Monoclinic Ge3Sn3S3Te2Se from first principles

Ge3Sn3S3Te2Se was built from PbSnSSe (R3m; itself made from PbSe by substitution) by replacing 66.7% of the Se by Te in an ordered pattern, then replacing Pb by Ge.

Method
We optimised the atoms and lattice with plane-wave PBEsol in our DFT code, keeping the symmetry. For comparison we relaxed it with the machine-learned potential PET-OMat-S, r2SCAN (our DFT code) and LDA (VASP).

Computing times, on virtual CPUs of a shared Intel Xeon (Granite Rapids) server
Method | k-points | One run
PBEsol (our DFT code) | 4×4×4 | 3.1 min on 1 CPU
LDA (VASP) | 4×4×4 | not given
r2SCAN (our DFT code) | 4×4×4 | 2.1 min on 2 CPUs
HSE06@PBE (GPAW) | 2×2×2 | not given
PET-OMat-S | n/a | under 1 s on 1 CPU
One run is the wall time to compute the 12-atom cell from scratch, at fixed geometry with those k-points, plus any analysis of its bands, orbitals and charges, which differs between methods.

Spin-orbit coupling is left out of the properties listed below, though the crystal holds Te. The formation energy's elemental references include the S8 molecule.

Structure
Monoclinic, Cm (No. 8), with a = 7.029 Å, b = 12.225 Å, c = 7.216 Å, β = 109.3°
S 2a (0.232, 0, 0.753), 4b (0.257, 0.3231, 0.750)
Te 4b (0.260, 0.1655, 0.278)
Se 2a (0.763, 0, 0.296)
Sn 2a (0.980, 0, 0.962), 4b (0.491, 0.1637, 0.960)
Ge 4b (0.496, 0.3413, 0.509), 2a (0.518, 0, 0.495)

Sn has 3 S at 2.67 to 2.81, 1 Se at 3.24 to 3.25 and 2 Te at 3.19 to 3.22 Å.

Stability
At 0 K, PET-OMat-S finds no imaginary vibration at the zone centre.

Properties
Band gap (eV): PBEsol gives 0.10, r2SCAN gives 0.58, LDA gives 0.03
Formation energy (eV/atom): PBEsol gives −0.290, PET-OMat-S gives −0.267, r2SCAN gives −0.235, LDA gives −0.325
Volume per atom (Å³): PBEsol gives 24.39, PET-OMat-S gives 26.47, r2SCAN gives 26.37, LDA gives 23.84
Bulk modulus (GPa): PET-OMat-S gives 31